Relaxed structures: K2MgCrF6

In K2MgCrF6 at 5 GPa, every Cr atom was replaced by Ni, Sn or Pt. Each began in the structure of K2MgCrF6, and the atoms and the lattice relaxed at 5 GPa within its symmetry.

K2MgNiF6 (Fm-3m), at 5 GPa, spin-polarized, relaxed in PBE (VASP):
{"group": "Fm-3m", "cell": {"a": 7.953}, "sites": [["F", "24e", 0, 0, 0.248], ["K", "8c", 0.25, 0.25, 0.25], ["Mg", "4a", 0, 0, 0], ["Ni", "4b", 0, 0, 0.5]]}

K2MgSnF6 (Fm-3m), at 5 GPa, relaxed in PBE (VASP):
{"group": "Fm-3m", "cell": {"a": 8.532}, "sites": [["F", "24e", 0, 0, 0.2296], ["K", "8c", 0.25, 0.25, 0.25], ["Mg", "4a", 0, 0, 0], ["Sn", "4b", 0, 0, 0.5]]}

K2MgPtF6 (I4/mmm), at 5 GPa, relaxed in PBE (VASP):
{"group": "I4/mmm", "cell": {"a": 5.563, "c": 9.543}, "sites": [["F", "4e", 0, 0, 0.2997], ["F", "8h", 0.249, 0.249, 0.5], ["K", "4d", 0, 0.5, 0.25], ["Mg", "2b", 0, 0, 0.5], ["Pt", "2a", 0, 0, 0]]}
